Relaxed structures: InTe

One point defect at a time was put into InTe: In vacancy (10-fold site); In vacancy (4-fold site). The perfect cell has 32 atoms. Its lattice was held, and the atoms relaxed.

A neutral In vacancy (4-fold site) in InTe (I4/mcm), 32-atom cell, relaxed in PBEsol (Quantum ESPRESSO):
{"group": "I-4m2", "cell": {"a": 11.75, "c": 14.091}, "sites": [["In", "2a", 0, 0, 0], ["In", "2b", 0, 0, 0.5], ["In", "2d", 0, 0.5, 0.75], ["In", "4e", 0, 0, 0.2485], ["In", "4f", 0, 0.5, 0.013], ["In", "8g", 0.2378, 0.2378, 0.5], ["In", "8h", 0.2214, 0.2786, 0.25], ["Te", "8i", 0, 0.1884, 0.6281], ["Te", "8i", 0, 0.1898, 0.1234], ["Te", "8i", 0, 0.2999, 0.3776], ["Te", "8i", 0, 0.3156, 0.8804]]}
